Relaxed structures: Li2MgPb

Films of Li2MgPb with (0001) faces were cut to different thicknesses. Each has the bulk's composition, and bare surfaces. The in-plane lattice was held at the bulk's, and all atoms relaxed.

Li2MgPb (P63/mmc), relaxed in RPBE (GPAW):
{"group": "P6_3/mmc", "cell": {"a": 4.961, "c": 8.842}, "sites": [["Li", "4f", "1/3", "2/3", 0.581], ["Mg", "2b", 0, 0, 0.25], ["Pb", "2c", "1/3", "2/3", 0.25]]}

The (0001) surface of Li2MgPb (P63/mmc), 4.3 Å film, relaxed in PBEsol (Quantum ESPRESSO):
4
Lattice="4.8646 0 0 -2.4323 4.2129 0 0 0 15.9102" pbc="T T F"
Li 2.432 1.404 6.591
Mg 0 0 7.955
Pb 0 2.809 7.955
Li 2.432 1.404 9.319

The (0001) surface of Li2MgPb (P63/mmc), 4.3 Å film, relaxed in RPBE (GPAW):
4
Lattice="4.9611 0 0 -2.4806 4.2964 0 0 0 15.9102" pbc="T T F"
Li 2.481 1.432 6.581
Mg 0 0 7.955
Pb 0 2.864 7.955
Li 2.481 1.432 9.329

The (0001) surface of Li2MgPb (P63/mmc), 8.6 Å film, relaxed in PBEsol (Quantum ESPRESSO):
8
Lattice="4.8646 0 0 -2.4323 4.2129 0 0 0 20.2312" pbc="T T F"
Li 2.432 1.404 6.771
Pb 0 2.809 7.735
Mg 0 0 8.406
Li 2.432 1.404 9.569
Li 0 2.809 10.663
Mg 0 0 11.825
Pb 2.432 1.404 12.496
Li 0 2.809 13.46

The (0001) surface of Li2MgPb (P63/mmc), 8.6 Å film, relaxed in RPBE (GPAW):
8
Lattice="4.9611 0 0 -2.4806 4.2964 0 0 0 20.2312" pbc="T T F"
Li 2.481 1.432 6.77
Pb 0 2.864 7.631
Mg 0 0 8.394
Li 2.481 1.432 9.597
Li 0 2.864 10.635
Mg 0 0 11.837
Pb 2.481 1.432 12.6
Li 0 2.864 13.461

The (0001) surface of Li2MgPb (P63/mmc), 13.0 Å film, relaxed in PBEsol (Quantum ESPRESSO):
12
Lattice="4.8646 0 0 -2.4323 4.2129 0 0 0 24.5523" pbc="T T F"
Li 2.432 1.404 6.753
Pb 0 2.809 7.795
Mg 0 0 8.44
Li 2.432 1.404 9.484
Li 0 2.809 10.772
Mg 0 0 12.276
Pb 2.432 1.404 12.276
Li 0 2.809 13.781
Li 2.432 1.404 15.068
Mg 0 0 16.112
Pb 0 2.809 16.757
Li 2.432 1.404 17.799

The (0001) surface of Li2MgPb (P63/mmc), 13.0 Å film, relaxed in RPBE (GPAW):
12
Lattice="4.9611 0 0 -2.4806 4.2964 0 0 0 24.5523" pbc="T T F"
Li 2.481 1.432 6.681
Pb 0 2.864 7.644
Mg 0 0 8.373
Li 2.481 1.432 9.434
Li 0 2.864 10.718
Mg 0 0 12.276
Pb 2.481 1.432 12.276
Li 0 2.864 13.835
Li 2.481 1.432 15.119
Mg 0 0 16.18
Pb 0 2.864 16.908
Li 2.481 1.432 17.871

The (0001) surface of Li2MgPb (P63/mmc), 17.3 Å film, relaxed in PBEsol (Quantum ESPRESSO):
16
Lattice="4.8646 0 0 -2.4323 4.2129 0 0 0 28.8733" pbc="T T F"
Li 2.432 1.404 6.761
Pb 0 2.809 7.768
Mg 0 0 8.423
Li 2.432 1.404 9.539
Li 0 2.809 10.731
Mg 0 0 11.932
Pb 2.432 1.404 12.376
Li 0 2.809 13.64
Li 2.432 1.404 15.234
Pb 0 2.809 16.497
Mg 0 0 16.942
Li 2.432 1.404 18.142
Li 0 2.809 19.334
Mg 0 0 20.451
Pb 2.432 1.404 21.105
Li 0 2.809 22.113

The (0001) surface of Li2MgPb (P63/mmc), 17.3 Å film, relaxed in RPBE (GPAW):
16
Lattice="4.9611 0 0 -2.4806 4.2964 0 0 0 28.8733" pbc="T T F"
Li 2.481 1.432 6.639
Pb 0 2.864 7.539
Mg 0 0 8.279
Li 2.481 1.432 9.45
Li 0 2.864 10.599
Mg 0 0 11.777
Pb 2.481 1.432 12.355
Li 0 2.864 13.579
Li 2.481 1.432 15.294
Pb 0 2.864 16.518
Mg 0 0 17.096
Li 2.481 1.432 18.274
Li 0 2.864 19.424
Mg 0 0 20.594
Pb 2.481 1.432 21.334
Li 0 2.864 22.234
